Relaxed structures: SrCa2Mg2Ga2

Films of SrCa2Mg2Ga2 with (11-20) faces were cut to different thicknesses. Each has the bulk's composition, and bare surfaces. Indices refer to the conventional cell of the ordered crystal (R-3m). The in-plane lattice was held at the bulk's, and all atoms relaxed.

SrCa2Mg2Ga2 (R-3m), relaxed in PBEsol:
{"group": "R-3m", "cell": {"a": 4.844, "c": 28.434}, "sites": [["Ca", "6c", 0, 0, 0.131], ["Ga", "6c", 0, 0, 0.2512], ["Mg", "6c", 0, 0, 0.4081], ["Sr", "3a", 0, 0, 0]]}

The (11-20) surface of SrCa2Mg2Ga2 (R-3m), 4.8 Å film, relaxed in r2SCAN:
14
Lattice="10.069 0.0389 0 -2.388 8.0925 0 0 0 15.422" pbc="T T F"
Ca 5.049 2.746 6.246
Ca 2.632 5.385 6.246
Mg 7.261 0.092 6.391
Mg 0.42 8.039 6.391
Ga 1.922 2.44 6.905
Ga 5.759 5.691 6.905
Sr -1.194 4.046 6.958
Sr 0 0 8.464
Ga 6.953 1.645 8.517
Ga 0.728 6.486 8.517
Mg 1.614 3.993 9.031
Mg 6.067 4.139 9.031
Ca 3.826 1.339 9.176
Ca 3.855 6.792 9.176

The (11-20) surface of SrCa2Mg2Ga2 (R-3m), 4.8 Å film, relaxed in PBEsol:
14
Lattice="9.8818 0.0003 0 -2.3745 8.0466 0 0 0 15.422" pbc="T T F"
Ca 4.952 2.708 6.252
Ca 2.555 5.339 6.252
Mg 7.119 0.067 6.36
Mg 0.388 7.98 6.36
Ga 1.859 2.418 6.909
Ga 5.648 5.629 6.909
Sr -1.187 4.023 6.958
Sr 0 0 8.464
Ga 6.835 1.606 8.513
Ga 0.672 6.441 8.513
Mg 1.575 3.957 9.062
Mg 5.932 4.09 9.062
Ca 3.742 1.315 9.17
Ca 3.765 6.732 9.17

The (11-20) surface of SrCa2Mg2Ga2 (R-3m), 7.3 Å film, relaxed in r2SCAN:
21
Lattice="10.069 0.0389 0 -2.388 8.0925 0 0 0 17.8441" pbc="T T F"
Ca 5.076 2.713 5.985
Ca 2.605 5.419 5.985
Mg 7.612 0.357 6.422
Mg 0.069 7.774 6.422
Ga 1.961 2.401 6.636
Ga 5.719 5.73 6.636
Sr -1.194 4.046 6.899
Sr 0 0 8.922
Ca 3.783 1.226 8.922
Ga 7.076 1.814 8.922
Mg 1.981 3.916 8.922
Mg 5.7 4.216 8.922
Ga 0.605 6.317 8.922
Ca 3.898 6.906 8.922
Sr -1.194 4.046 10.945
Ga 1.961 2.401 11.208
Ga 5.719 5.73 11.208
Mg 7.612 0.357 11.422
Mg 0.069 7.774 11.422
Ca 5.076 2.713 11.859
Ca 2.605 5.419 11.859

The (11-20) surface of SrCa2Mg2Ga2 (R-3m), 7.3 Å film, relaxed in PBEsol:
21
Lattice="9.8818 0.0003 0 -2.3745 8.0466 0 0 0 17.8441" pbc="T T F"
Ca 4.963 2.658 6.021
Ca 2.544 5.389 6.021
Mg 7.535 0.368 6.418
Mg -0.027 7.679 6.418
Ga 1.867 2.365 6.662
Ga 5.64 5.681 6.662
Sr -1.187 4.023 6.946
Sr 0 0 8.922
Ca 3.686 1.164 8.922
Ga 6.941 1.794 8.922
Mg 2.004 3.898 8.922
Mg 5.503 4.149 8.922
Ga 0.567 6.252 8.922
Ca 3.821 6.883 8.922
Sr -1.187 4.023 10.898
Ga 1.867 2.365 11.182
Ga 5.64 5.681 11.182
Mg 7.535 0.368 11.426
Mg -0.027 7.679 11.426
Ca 4.963 2.658 11.823
Ca 2.544 5.389 11.823

The (11-20) surface of SrCa2Mg2Ga2 (R-3m), 9.7 Å film, relaxed in r2SCAN:
28
Lattice="10.069 0.0389 0 -2.388 8.0925 0 0 0 20.2661" pbc="T T F"
Ca 5.139 2.775 6.128
Ca 2.542 5.356 6.128
Mg 8.035 0.382 6.489
Ga 1.933 2.372 6.484
Ga 5.748 5.76 6.484
Mg -0.354 7.75 6.489
Sr -1.194 4.046 6.787
Ca 3.713 1.175 8.802
Ga 6.983 1.896 8.771
Ga 0.698 6.235 8.771
Ca 3.968 6.956 8.802
Mg 1.652 3.605 8.878
Mg 6.029 4.526 8.878
Sr 0 0 9.287
Sr -1.194 4.046 10.979
Mg 7.223 0.48 11.388
Mg 0.458 7.651 11.388
Ga 1.892 2.189 11.495
Ca 5.162 2.91 11.464
Ca 2.519 5.222 11.464
Ga 5.789 5.943 11.495
Sr 0 0 13.479
Ga 6.942 1.714 13.782
Mg 0.84 3.704 13.777
Mg 6.841 4.428 13.777
Ga 0.739 6.418 13.782
Ca 3.736 1.31 14.138
Ca 3.945 6.821 14.138

The (11-20) surface of SrCa2Mg2Ga2 (R-3m), 9.7 Å film, relaxed in PBEsol:
28
Lattice="9.8818 0.0003 0 -2.3745 8.0466 0 0 0 20.2661" pbc="T T F"
Ca 5.056 2.733 6.126
Ca 2.451 5.314 6.126
Mg 8.103 0.407 6.52
Ga 1.822 2.331 6.482
Ga 5.685 5.716 6.482
Mg -0.596 7.64 6.52
Sr -1.187 4.023 6.841
Ca 3.644 1.137 8.754
Ga 6.864 1.859 8.769
Ga 0.643 6.188 8.769
Ca 3.863 6.91 8.754
Mg 1.685 3.596 8.889
Mg 5.822 4.451 8.889
Sr 0 0 9.405
Sr -1.187 4.023 10.861
Mg 7.01 0.428 11.377
Mg 0.498 7.619 11.377
Ga 1.831 2.164 11.497
Ca 5.051 2.886 11.513
Ca 2.457 5.161 11.513
Ga 5.677 5.882 11.497
Sr 0 0 13.425
Mg 0.592 3.617 13.746
Mg 6.916 4.43 13.746
Ga 6.873 1.693 13.784
Ga 0.635 6.354 13.784
Ca 3.638 1.29 14.14
Ca 3.869 6.757 14.14

The (11-20) surface of SrCa2Mg2Ga2 (R-3m), 12.1 Å film, relaxed in r2SCAN:
35
Lattice="10.069 0.0389 0 -2.388 8.0925 0 0 0 22.6882" pbc="T T F"
Ca 5.17 2.797 6.176
Ca 2.511 5.334 6.176
Mg 8.206 0.396 6.434
Ga 1.912 2.352 6.446
Ga 5.769 5.779 6.446
Mg -0.525 7.735 6.434
Sr -1.194 4.046 6.789
Ca 3.654 1.092 8.751
Ga 6.972 1.963 8.781
Ga 0.709 6.168 8.781
Ca 4.027 7.039 8.751
Mg 1.529 3.49 8.895
Mg 6.152 4.642 8.895
Sr 0 0 9.295
Mg 7.247 0.584 11.344
Ga 1.967 2.139 11.344
Ca 5.121 2.888 11.344
Sr -1.194 4.046 11.344
Ca 2.56 5.243 11.344
Ga 5.713 5.992 11.344
Mg 0.434 7.547 11.344
Sr 0 0 13.393
Mg 1.529 3.49 13.793
Mg 6.152 4.642 13.793
Ca 3.654 1.092 13.937
Ga 6.972 1.963 13.907
Ga 0.709 6.168 13.907
Ca 4.027 7.039 13.937
Sr -1.194 4.046 15.899
Ga 1.912 2.352 16.242
Ga 5.769 5.779 16.242
Mg 8.206 0.396 16.254
Mg -0.525 7.735 16.254
Ca 5.17 2.797 16.513
Ca 2.511 5.334 16.513

The (11-20) surface of SrCa2Mg2Ga2 (R-3m), 12.1 Å film, relaxed in PBEsol:
35
Lattice="9.8818 0.0003 0 -2.3745 8.0466 0 0 0 22.6882" pbc="T T F"
Ca 5.105 2.801 6.219
Ca 2.402 5.246 6.219
Mg 8.274 0.489 6.455
Ga 1.728 2.254 6.465
Ga 5.779 5.793 6.465
Mg -0.767 7.558 6.455
Sr -1.187 4.023 6.89
Ca 3.56 1.031 8.677
Ca 3.947 7.016 8.677
Ga 6.839 1.94 8.802
Ga 0.668 6.107 8.802
Mg 1.518 3.45 8.931
Mg 5.99 4.597 8.931
Sr 0 0 9.386
Mg 7.022 0.522 11.344
Ga 1.896 2.101 11.344
Ca 4.958 2.813 11.344
Sr -1.187 4.023 11.344
Ca 2.55 5.233 11.344
Ga 5.612 5.946 11.344
Mg 0.486 7.525 11.344
Sr 0 0 13.303
Mg 1.518 3.45 13.758
Mg 5.99 4.597 13.758
Ga 6.839 1.94 13.886
Ga 0.668 6.107 13.886
Ca 3.56 1.031 14.011
Ca 3.947 7.016 14.011
Sr -1.187 4.023 15.798
Mg 8.274 0.489 16.234
Ga 1.728 2.254 16.223
Ga 5.779 5.793 16.223
Mg -0.767 7.558 16.234
Ca 5.105 2.801 16.469
Ca 2.402 5.246 16.469
